Relaxed structures: Cs2Te3

In Cs2Te3, one Te atom in 21 (4-fold site) was replaced by Se or Sb. All runs used one cell of 35 atoms, in which the atoms and the lattice relaxed.

Cs2Te3 (Immm), relaxed in HSE06:
{"group": "Immm", "cell": {"a": 4.422, "b": 8.932, "c": 11.199}, "sites": [["Cs", "4i", 0, 0, 0.2935], ["Te", "2b", 0, 0.5, 0.5], ["Te", "4g", 0, 0.2357, 0]]}

Cs2Te3 (Immm), relaxed in r2SCAN+rVV10:
{"group": "Immm", "cell": {"a": 4.406, "b": 8.793, "c": 11.053}, "sites": [["Cs", "4i", 0, 0, 0.293], ["Te", "2b", 0, 0.5, 0.5], ["Te", "4g", 0, 0.2425, 0]]}

Se substituting for Te (4-fold site) in Cs2Te3 (Immm), 1 in 21, relaxed in HSE06 (doubtful: the cells may differ in a second way, such as a distortion that only some of them made, so their differences needn't come from the stated change):
{"group": "C2/m", "cell": {"a": 24.232, "b": 11.159, "c": 12.681, "beta": 113.44}, "sites": [["Cs", "4g", 0, 0.21, 0], ["Cs", "8j", 0.0703, 0.2907, 0.4355], ["Cs", "8j", 0.1446, 0.2107, 0.8657], ["Cs", "8j", 0.2161, 0.2922, 0.2918], ["Se", "2c", 0, 0, 0.5], ["Te", "4i", 0.003, 0, 0.275], ["Te", "4i", 0.0718, 0.5, 0.1769], ["Te", "4i", 0.0785, 0.5, 0.6872], ["Te", "4i", 0.0859, 0.5, 0.9673], ["Te", "4i", 0.1298, 0, 0.6073], ["Te", "4i", 0.1316, 0, 0.3491], ["Te", "4i", 0.1385, 0, 0.1263], ["Te", "4i", 0.2044, 0.5, 0.7564], ["Te", "4i", 0.2119, 0.5, 0.0409], ["Te", "4i", 0.2129, 0.5, 0.5416]]}

Se substituting for Te (4-fold site) in Cs2Te3 (Immm), 1 in 21, relaxed in PBEsol:
{"group": "C2/m", "cell": {"a": 23.393, "b": 11.012, "c": 12.274, "beta": 113.35}, "sites": [["Cs", "4g", 0, 0.2081, 0], ["Cs", "8j", 0.0697, 0.2899, 0.4309], ["Cs", "8j", 0.1438, 0.2098, 0.8615], ["Cs", "8j", 0.2155, 0.2913, 0.2887], ["Se", "2c", 0, 0, 0.5], ["Te", "4i", 0.0002, 0, 0.2648], ["Te", "4i", 0.0697, 0.5, 0.1767], ["Te", "4i", 0.0715, 0.5, 0.9302], ["Te", "4i", 0.074, 0.5, 0.6848], ["Te", "4i", 0.1343, 0, 0.6032], ["Te", "4i", 0.141, 0, 0.3614], ["Te", "4i", 0.1432, 0, 0.1132], ["Te", "4i", 0.2133, 0.5, 0.034], ["Te", "4i", 0.2154, 0.5, 0.5396], ["Te", "4i", 0.2154, 0.5, 0.7868]]}

Se substituting for Te (4-fold site) in Cs2Te3 (Immm), 1 in 21, relaxed in r2SCAN:
{"group": "C2/m", "cell": {"a": 23.793, "b": 11.178, "c": 12.55, "beta": 112.62}, "sites": [["Cs", "4g", 0, 0.2063, 0], ["Cs", "8j", 0.0696, 0.2924, 0.4309], ["Cs", "8j", 0.144, 0.2077, 0.8611], ["Cs", "8j", 0.2151, 0.2934, 0.2883], ["Se", "2c", 0, 0, 0.5], ["Te", "4i", 0.0017, 0, 0.2682], ["Te", "4i", 0.0681, 0.5, 0.1725], ["Te", "4i", 0.0722, 0.5, 0.9313], ["Te", "4i", 0.0757, 0.5, 0.6885], ["Te", "4i", 0.1331, 0, 0.599], ["Te", "4i", 0.1401, 0, 0.3604], ["Te", "4i", 0.1443, 0, 0.1164], ["Te", "4i", 0.2118, 0.5, 0.0304], ["Te", "4i", 0.2153, 0.5, 0.7853], ["Te", "4i", 0.2169, 0.5, 0.5436]]}

Se substituting for Te (4-fold site) in Cs2Te3 (Immm), 1 in 21, relaxed in r2SCAN+rVV10:
{"group": "C2/m", "cell": {"a": 23.565, "b": 11.05, "c": 12.396, "beta": 112.96}, "sites": [["Cs", "4g", 0, 0.2063, 0], ["Cs", "8j", 0.0695, 0.2916, 0.4311], ["Cs", "8j", 0.1439, 0.2082, 0.8615], ["Cs", "8j", 0.2155, 0.2931, 0.2888], ["Se", "2c", 0, 0, 0.5], ["Te", "4i", 0.0009, 0, 0.2654], ["Te", "4i", 0.0692, 0.5, 0.1755], ["Te", "4i", 0.072, 0.5, 0.9316], ["Te", "4i", 0.0746, 0.5, 0.6861], ["Te", "4i", 0.1342, 0, 0.602], ["Te", "4i", 0.1406, 0, 0.3606], ["Te", "4i", 0.1435, 0, 0.1141], ["Te", "4i", 0.2127, 0.5, 0.0332], ["Te", "4i", 0.215, 0.5, 0.7856], ["Te", "4i", 0.2156, 0.5, 0.5408]]}

Sb substituting for Te (4-fold site) in Cs2Te3 (Immm), 1 in 21, spin-polarized, relaxed in HSE06 (doubtful: the cells may differ in a second way, such as a distortion that only some of them made, so their differences needn't come from the stated change):
{"group": "C2/m", "cell": {"a": 24.455, "b": 11.15, "c": 12.77, "beta": 113.96}, "sites": [["Cs", "4h", 0, 0.2923, 0.5], ["Cs", "8j", 0.0744, 0.2017, 0.9298], ["Cs", "8j", 0.1415, 0.2916, 0.3565], ["Cs", "8j", 0.2147, 0.2098, 0.7852], ["Sb", "2b", 0, 0.5, 0], ["Te", "4i", 0.0018, 0.5, 0.7626], ["Te", "4i", 0.0576, 0, 0.3933], ["Te", "4i", 0.0671, 0, 0.6767], ["Te", "4i", 0.0688, 0, 0.1833], ["Te", "4i", 0.1387, 0.5, 0.0958], ["Te", "4i", 0.1465, 0.5, 0.8775], ["Te", "4i", 0.1469, 0.5, 0.6134], ["Te", "4i", 0.2168, 0, 0.5259], ["Te", "4i", 0.2236, 0, 0.0363], ["Te", "4i", 0.2277, 0, 0.314]]}

Sb substituting for Te (4-fold site) in Cs2Te3 (Immm), 1 in 21, spin-polarized, relaxed in PBEsol:
{"group": "C2/m", "cell": {"a": 23.609, "b": 11.0, "c": 12.349, "beta": 113.75}, "sites": [["Cs", "4g", 0, 0.2075, 0], ["Cs", "8j", 0.0722, 0.2966, 0.4277], ["Cs", "8j", 0.143, 0.2083, 0.8566], ["Cs", "8j", 0.2139, 0.2922, 0.2854], ["Sb", "2c", 0, 0, 0.5], ["Te", "4i", 0.0022, 0, 0.2548], ["Te", "4i", 0.0697, 0.5, 0.173], ["Te", "4i", 0.0715, 0.5, 0.9276], ["Te", "4i", 0.0731, 0.5, 0.6828], ["Te", "4i", 0.1411, 0, 0.6007], ["Te", "4i", 0.1413, 0, 0.3576], ["Te", "4i", 0.1452, 0, 0.1114], ["Te", "4i", 0.2122, 0.5, 0.0308], ["Te", "4i", 0.215, 0.5, 0.7855], ["Te", "4i", 0.2169, 0.5, 0.5412]]}

Sb substituting for Te (4-fold site) in Cs2Te3 (Immm), 1 in 21, spin-polarized, relaxed in r2SCAN:
{"group": "C2/m", "cell": {"a": 24.009, "b": 11.173, "c": 12.626, "beta": 113.03}, "sites": [["Cs", "4g", 0, 0.2059, 0], ["Cs", "8j", 0.0724, 0.2991, 0.4276], ["Cs", "8j", 0.1433, 0.2067, 0.857], ["Cs", "8j", 0.2138, 0.2942, 0.2854], ["Sb", "2c", 0, 0, 0.5], ["Te", "4i", 0.0035, 0, 0.2587], ["Te", "4i", 0.0682, 0.5, 0.1695], ["Te", "4i", 0.0715, 0.5, 0.9272], ["Te", "4i", 0.0745, 0.5, 0.6865], ["Te", "4i", 0.1394, 0, 0.597], ["Te", "4i", 0.1409, 0, 0.3582], ["Te", "4i", 0.1466, 0, 0.1148], ["Te", "4i", 0.2108, 0.5, 0.0274], ["Te", "4i", 0.2157, 0.5, 0.7858], ["Te", "4i", 0.2184, 0.5, 0.545]]}

Sb substituting for Te (4-fold site) in Cs2Te3 (Immm), 1 in 21, spin-polarized, relaxed in r2SCAN+rVV10:
{"group": "C2/m", "cell": {"a": 23.787, "b": 11.031, "c": 12.477, "beta": 113.36}, "sites": [["Cs", "4g", 0, 0.206, 0], ["Cs", "8j", 0.0724, 0.2984, 0.4276], ["Cs", "8j", 0.1433, 0.2067, 0.8568], ["Cs", "8j", 0.2139, 0.2939, 0.2855], ["Sb", "2c", 0, 0, 0.5], ["Te", "4i", 0.0024, 0, 0.2561], ["Te", "4i", 0.0692, 0.5, 0.1718], ["Te", "4i", 0.0714, 0.5, 0.9271], ["Te", "4i", 0.0735, 0.5, 0.684], ["Te", "4i", 0.1405, 0, 0.5996], ["Te", "4i", 0.1411, 0, 0.358], ["Te", "4i", 0.1456, 0, 0.1123], ["Te", "4i", 0.2118, 0.5, 0.0299], ["Te", "4i", 0.2155, 0.5, 0.7859], ["Te", "4i", 0.2175, 0.5, 0.5425]]}
